Relaxed structures: Hf3ZrO8

Biaxial strain was applied to Hf3ZrO8 in the (001) plane. Positive strain is tensile. Indices refer to the conventional cell of the ordered crystal (P1). The atoms and the rest of the lattice relaxed, so that the only stress is the imposed one.

Hf3ZrO8 (P1), relaxed in r2SCAN (VASP):
12
Lattice="-5.0256 0.0008 0 0.0184 -5.0528 0 0.0008 0.0099 5.2382" pbc="T T T"
Hf -3.67 -3.783 0.173
O -4.677 -0.546 0.68
O -2.301 -2.524 1.214
O -2.295 -5.038 1.401
O -4.666 -3.097 1.912
Zr -3.69 -1.25 2.46
Hf -1.333 -3.777 2.795
O -0.371 -0.534 3.314
O -2.682 -2.517 3.846
O -2.684 -5.03 4.037
O -0.319 -3.05 4.526
Hf -1.342 -1.25 5.071

Hf3ZrO8 (P1), -1.5% biaxial strain in the (001) plane, relaxed in r2SCAN (VASP):
12
Lattice="-4.9492 0.0018 0.0012 0.0191 -4.9781 0.0016 -0.0005 0.0079 5.2912" pbc="T T T"
Hf -3.606 -3.712 0.184
O -4.578 -0.572 0.668
O -2.245 -2.466 1.24
O -2.237 -4.944 1.403
O -4.568 -3.085 1.956
Zr -3.625 -1.214 2.477
Hf -1.32 -3.707 2.833
O -0.393 -0.563 3.328
O -2.665 -2.46 3.898
O -2.664 -4.936 4.067
O -0.343 -3.042 4.595
Hf -1.332 -1.219 5.116

Hf3ZrO8 (P1), -1.5% biaxial strain in the (001) plane, relaxed in PBE (VASP):
12
Lattice="-4.9856 0 0.0008 0.0174 -5.0152 0.0016 0 0.008 5.3341" pbc="T T T"
Hf -3.638 -3.747 0.186
O -4.625 -0.563 0.685
O -2.271 -2.494 1.236
O -2.265 -4.992 1.43
O -4.615 -3.09 1.962
Zr -3.655 -1.232 2.496
Hf -1.327 -3.741 2.855
O -0.376 -0.553 3.364
O -2.679 -2.486 3.914
O -2.676 -4.983 4.112
O -0.336 -3.052 4.623
Hf -1.338 -1.235 5.157

Hf3ZrO8 (P1), -0.75% biaxial strain in the (001) plane, relaxed in r2SCAN (VASP):
12
Lattice="-4.9869 0.0018 0.0006 0.0193 -5.016 0.0008 0.0002 0.0089 5.2646" pbc="T T T"
Hf -3.637 -3.748 0.178
O -4.628 -0.557 0.675
O -2.273 -2.495 1.226
O -2.266 -4.992 1.402
O -4.617 -3.09 1.933
Zr -3.657 -1.233 2.469
Hf -1.326 -3.743 2.814
O -0.381 -0.547 3.322
O -2.672 -2.489 3.871
O -2.673 -4.984 4.053
O -0.33 -3.045 4.559
Hf -1.337 -1.235 5.094

Hf3ZrO8 (P1), -0.75% biaxial strain in the (001) plane, relaxed in PBE (VASP):
12
Lattice="-5.0236 0 0.0004 0.0176 -5.0534 0.0009 0.0005 0.0089 5.3075" pbc="T T T"
Hf -3.669 -3.783 0.18
O -4.675 -0.55 0.692
O -2.299 -2.523 1.223
O -2.294 -5.04 1.429
O -4.664 -3.096 1.94
Zr -3.687 -1.249 2.487
Hf -1.334 -3.777 2.836
O -0.365 -0.539 3.357
O -2.687 -2.514 3.887
O -2.685 -5.03 4.097
O -0.324 -3.057 4.589
Hf -1.343 -1.251 5.134

Hf3ZrO8 (P1), +0.75% biaxial strain in the (001) plane, relaxed in r2SCAN (VASP):
12
Lattice="-5.0623 0.0019 -0.0005 0.0195 -5.0918 -0.001 0.0014 0.0109 5.2125" pbc="T T T"
Hf -3.699 -3.816 0.168
O -4.722 -0.536 0.685
O -2.324 -2.551 1.203
O -2.32 -5.085 1.398
O -4.709 -3.107 1.892
Zr -3.721 -1.264 2.451
Hf -1.338 -3.811 2.778
O -0.364 -0.522 3.305
O -2.691 -2.543 3.821
O -2.694 -5.076 4.021
O -0.309 -3.058 4.494
Hf -1.348 -1.264 5.048

Hf3ZrO8 (P1), +0.75% biaxial strain in the (001) plane, relaxed in PBE (VASP):
12
Lattice="-5.0995 0 -0.0003 0.0178 -5.1298 -0.0009 0.0012 0.0109 5.2551" pbc="T T T"
Hf -3.731 -3.85 0.171
O -4.767 -0.532 0.699
O -2.349 -2.578 1.2
O -2.366 -0.002 1.425
O -4.754 -3.116 1.902
Zr -3.751 -1.279 2.47
Hf -1.347 -3.843 2.8
O -0.351 -0.518 3.339
O -2.708 -2.567 3.838
O -2.707 -5.12 4.065
O -0.307 -3.074 4.525
Hf -1.355 -1.279 5.089

Hf3ZrO8 (P1), +1.5% biaxial strain in the (001) plane, relaxed in r2SCAN (VASP):
12
Lattice="-5.1 0.0019 -0.0011 0.0197 -5.1297 -0.0019 0.0019 0.0119 5.1872" pbc="T T T"
Hf -3.729 -3.849 0.164
O -4.766 -0.529 0.687
O -2.348 -2.577 1.193
O -2.364 0.001 1.396
O -4.751 -3.119 1.875
Zr -3.752 -1.278 2.442
Hf -1.345 -3.843 2.761
O -0.359 -0.514 3.296
O -2.703 -2.569 3.799
O -2.727 0.01 4.006
O -0.303 -3.068 4.465
Hf -1.354 -1.277 5.026

Hf3ZrO8 (P1), +1.5% biaxial strain in the (001) plane, relaxed in PBE (VASP):
12
Lattice="-5.1374 0 -0.0006 0.018 -5.168 -0.0019 0.0015 0.012 5.2292" pbc="T T T"
Hf -3.762 -3.881 0.167
O -4.809 -0.527 0.701
O -2.372 -2.603 1.191
O -2.39 -0.008 1.421
O -4.795 -3.131 1.886
Zr -3.783 -1.292 2.46
Hf -1.355 -3.874 2.783
O -0.347 -0.512 3.327
O -2.722 -2.591 3.816
O -2.738 0.005 4.048
O -0.303 -3.087 4.497
Hf -1.362 -1.29 5.065

Hf3ZrO8 (P1), +1.5% biaxial strain in the (001) plane, other dimensions held, relaxed in r2SCAN (VASP):
12
Lattice="-5.1 0.0019 0.0002 0.0197 -5.1297 0.0019 0.0007 0.0081 5.2429" pbc="T T T"
Hf -3.732 -3.855 0.173
O -4.776 -0.525 0.701
O -2.358 -2.575 1.188
O -2.375 0.002 1.431
O -4.762 -3.116 1.894
Zr -3.753 -1.285 2.468
Hf -1.343 -3.851 2.796
O -0.35 -0.513 3.336
O -2.695 -2.57 3.822
O -2.699 -5.122 4.07
O -0.295 -3.068 4.511
Hf -1.353 -1.286 5.078

Hf3ZrO8 (P1), +1.5% biaxial strain in the (001) plane, other dimensions held, relaxed in PBE (VASP):
12
Lattice="-5.1374 0 0 0.018 -5.168 0 0.0009 0.01 5.2814" pbc="T T T"
Hf -3.765 -3.889 0.174
O -4.82 -0.521 0.713
O -2.383 -2.602 1.182
O -2.402 -0.006 1.458
O -4.806 -3.126 1.902
Zr -3.785 -1.299 2.484
Hf -1.352 -3.882 2.815
O -0.337 -0.509 3.365
O -2.711 -2.591 3.834
O -2.728 0.005 4.111
O -0.292 -3.084 4.539
Hf -1.359 -1.3 5.113
